Relaxed structures: PbC2N2S2

In PbC2N2S2, a fraction x of the Pb atoms was replaced by Ba. Every composition used one cell of 14 atoms with 2 of these sites, and the atoms and the lattice relaxed.

PbC2N2S2 (C2/c), relaxed in r2SCAN:
{"group": "C2/c", "cell": {"a": 9.834, "b": 6.572, "c": 8.217, "beta": 90.57}, "sites": [["C", "8f", 0.1185, 0.3599, 0.8954], ["N", "8f", 0.0575, 0.2172, 0.9426], ["Pb", "4e", 0, 0.0983, 0.25], ["S", "8f", 0.2039, 0.4471, 0.328]]}

BaPbC4N4S4 (C2), relaxed in PBEsol:
{"group": "C2", "cell": {"a": 10.122, "b": 6.571, "c": 8.287, "beta": 90.08}, "sites": [["Ba", "2a", 0, 0.0982, 0], ["C", "4c", 0.1214, 0.6361, 0.1552], ["C", "4c", 0.122, 0.3633, 0.6384], ["N", "4c", 0.0595, 0.7765, 0.2043], ["N", "4c", 0.0618, 0.2196, 0.6849], ["Pb", "2b", 0, 0.9025, 0.5], ["S", "4c", 0.2062, 0.558, 0.5744], ["S", "4c", 0.2064, 0.446, 0.0849]]}

BaC2N2S2 (C2/c), relaxed in r2SCAN:
{"group": "C2/c", "cell": {"a": 10.447, "b": 6.851, "c": 8.54, "beta": 90.42}, "sites": [["Ba", "4e", 0, 0.1035, 0.25], ["C", "8f", 0.1206, 0.3569, 0.8931], ["N", "8f", 0.0626, 0.2229, 0.9422], ["S", "8f", 0.2015, 0.4605, 0.3233]]}

BaC2N2S2 (C2/c), relaxed in PBEsol:
{"group": "C2/c", "cell": {"a": 10.391, "b": 6.751, "c": 8.435, "beta": 90.18}, "sites": [["Ba", "4e", 0, 0.1027, 0.25], ["C", "8f", 0.1221, 0.3577, 0.6085], ["N", "8f", 0.0635, 0.2209, 0.5573], ["S", "8f", 0.2035, 0.4572, 0.1811]]}
